Relaxed structures: Ti3O5

In Ti3O5, one O atom in 20 (site 1 of 3) was replaced by Al or Ge. All runs used one cell of 32 atoms, in which the atoms and the lattice relaxed.

Al substituting for O (site 1 of 3) in Ti3O5 (C2/c), 1 in 20, relaxed in r2SCAN:
32
Lattice="4.9425 -2.578 -0.0561 2.2313 2.5654 6.8053 -2.6613 -5.066 6.8247" pbc="T T T"
O 1.721 -1.096 0.945
O -0.343 -1.696 3.058
Ti 3.673 -2.486 3.399
O 2.628 -0.825 3.703
O 5.18 -1.746 4.338
O 0.219 -4.139 4.504
Ti 4.257 -0.029 4.687
Ti -0.589 -2.381 4.902
O 3.007 -3.466 5.066
Ti 1.641 -4.968 5.419
Ti 1.767 0.104 5.371
O 0.923 -1.649 5.775
O 3.285 -5.762 6.415
O 3.459 -0.725 6.502
Ti -2.24 -5.025 6.819
Ti 2.278 -2.688 6.794
O 6.173 -1.54 7.151
O 1.182 -4.298 7.303
Al 5.053 0.002 7.388
O 3.723 -3.392 7.825
Ti 2.841 -5.199 8.335
Ti 2.62 -0.053 8.266
O 1.565 -1.658 8.588
Ti 0.047 -4.853 8.815
Ti 5.166 -2.646 8.827
O 4.448 -0.74 8.994
O -0.579 -3.103 9.397
O 1.903 -4.174 9.818
Ti 0.984 -2.459 10.269
O 4.909 -3.302 10.67
O 0.448 -3.447 11.952
O 3.109 -4.356 12.677

Al substituting for O (site 1 of 3) in Ti3O5 (C2/c), 1 in 20, relaxed in PBEsol:
32
Lattice="4.9838 -2.5633 -0.064 2.2277 2.5303 6.7331 -2.6748 -4.9981 6.7586" pbc="T T T"
O 1.748 -1.07 0.932
O -0.359 -1.667 3.005
Ti 3.689 -2.477 3.379
O 2.636 -0.806 3.672
O 5.222 -1.77 4.333
O 0.224 -4.097 4.473
Ti 4.304 -0.051 4.581
Ti -0.609 -2.354 4.854
O 2.996 -3.434 5.026
Ti 1.748 0.08 5.349
Ti 1.656 -4.939 5.355
O 0.913 -1.659 5.708
O 3.329 -5.715 6.355
O 3.492 -0.742 6.399
Ti -2.275 -4.987 6.737
Ti 2.322 -2.568 6.772
O 6.186 -1.556 7.076
O 1.222 -4.237 7.2
Al 5.09 0.007 7.306
O 3.757 -3.343 7.756
Ti 2.651 -0.06 8.143
Ti 2.848 -5.134 8.24
O 1.528 -1.636 8.477
Ti 0.085 -4.785 8.732
Ti 5.199 -2.627 8.744
O 4.449 -0.746 8.9
O -0.608 -3.063 9.299
O 1.942 -4.093 9.674
Ti 0.968 -2.447 10.181
O 4.922 -3.275 10.564
O 0.443 -3.449 11.835
O 3.139 -4.313 12.501

Ge substituting for O (site 1 of 3) in Ti3O5 (C2/c), 1 in 20, relaxed in r2SCAN:
32
Lattice="4.988 -2.5649 -0.0879 2.2521 2.6391 6.779 -2.7996 -5.1839 6.8263" pbc="T T T"
O 1.665 -1.024 0.827
Ge 4.432 -1.904 1.782
O -0.403 -1.88 3.048
Ti 3.122 -2.423 3.648
O 2.459 -0.664 3.702
O 0.065 -4.342 4.506
O 4.901 -1.719 4.523
Ti -0.705 -2.558 4.794
Ti 4.343 0.134 4.801
O 2.901 -3.634 5.157
Ti 1.565 -5.157 5.323
Ti 1.455 0.095 5.364
O 0.777 -1.715 5.664
O 3.232 -5.919 6.342
O 3.175 -0.763 6.313
Ti 2.217 -2.543 6.813
O 1.296 0.822 7.143
O 1.191 -4.284 7.156
O 3.712 -3.242 7.801
Ti 2.894 -0.045 8.129
Ti 2.885 -5.077 8.172
O 1.539 -1.56 8.461
Ti 0.015 -5.056 8.638
Ti 5.231 -2.565 8.713
O -0.534 -3.195 9.112
O 4.288 -0.823 9.189
O 1.808 -4.301 9.766
Ti 0.894 -2.557 10.144
O 4.877 -3.33 10.525
O 0.131 -3.648 11.783
O 3.069 -4.338 12.389
Ti -0.22 -2.529 13.398

Ge substituting for O (site 1 of 3) in Ti3O5 (C2/c), 1 in 20, relaxed in PBEsol:
32
Lattice="4.9521 -2.5443 -0.096 2.2308 2.6301 6.7548 -2.7919 -5.1443 6.7997" pbc="T T T"
O 1.704 -1.057 0.841
Ge 4.384 -1.907 1.779
O -0.38 -1.861 3.009
Ti 3.047 -2.395 3.657
O 2.413 -0.63 3.678
O 0.076 -4.291 4.49
O 4.84 -1.734 4.461
Ti 4.305 0.12 4.749
Ti -0.696 -2.529 4.76
O 2.855 -3.613 5.138
Ti 1.535 -5.175 5.334
Ti 1.454 0.129 5.35
O 0.756 -1.682 5.643
O 3.231 -5.862 6.29
O 3.146 -0.752 6.276
Ti -2.422 -5.147 6.615
Ti 2.174 -2.53 6.779
O 1.134 -4.227 7.124
O 1.274 0.844 7.129
O 3.669 -3.21 7.766
Ti 2.842 -5.04 8.092
Ti 2.87 -0.024 8.082
O 1.521 -1.543 8.43
Ti -0.033 -4.953 8.624
Ti 5.183 -2.54 8.678
O -0.563 -3.116 9.11
O 4.262 -0.805 9.143
O 1.773 -4.26 9.705
Ti 0.902 -2.527 10.115
O 4.831 -3.278 10.478
O 0.139 -3.603 11.736
O 3.041 -4.353 12.341

Ge substituting for O (site 1 of 3) in Ti3O5 (C2/c), 1 in 20, relaxed in HSE06:
32
Lattice="4.9202 -2.5669 -0.1027 2.2206 2.677 6.8191 -2.7792 -5.1834 6.8437" pbc="T T T"
O 1.618 -0.95 0.808
Ge 4.421 -1.876 1.842
O 2.022 -3.401 2.421
O -0.404 -1.817 3.082
Ti 2.998 -2.403 3.659
O 2.406 -0.633 3.665
O 0.059 -4.367 4.489
O 4.824 -1.721 4.512
Ti -0.822 -2.607 4.816
Ti 4.256 0.231 4.808
O 2.857 -3.546 5.198
Ti 1.67 -5.184 5.255
Ti 1.336 0.043 5.358
O 0.762 -1.703 5.697
O 3.181 -5.971 6.417
O 3.085 -0.785 6.365
Ti 2.207 -2.46 6.903
O 1.241 0.882 7.09
O 1.236 -4.268 7.172
O 3.627 -3.21 7.823
Ti 2.897 -5.06 8.212
Ti 2.731 0.083 8.225
O 1.511 -1.538 8.43
Ti -0.003 -5.006 8.581
Ti 5.264 -2.49 8.728
O -0.443 -3.199 9.106
O 1.821 -4.388 9.752
Ti 0.971 -2.702 10.337
O 4.803 -3.343 10.496
O 0.019 -3.653 11.868
O 3.017 -4.279 12.465
Ti -0.343 -2.497 13.445
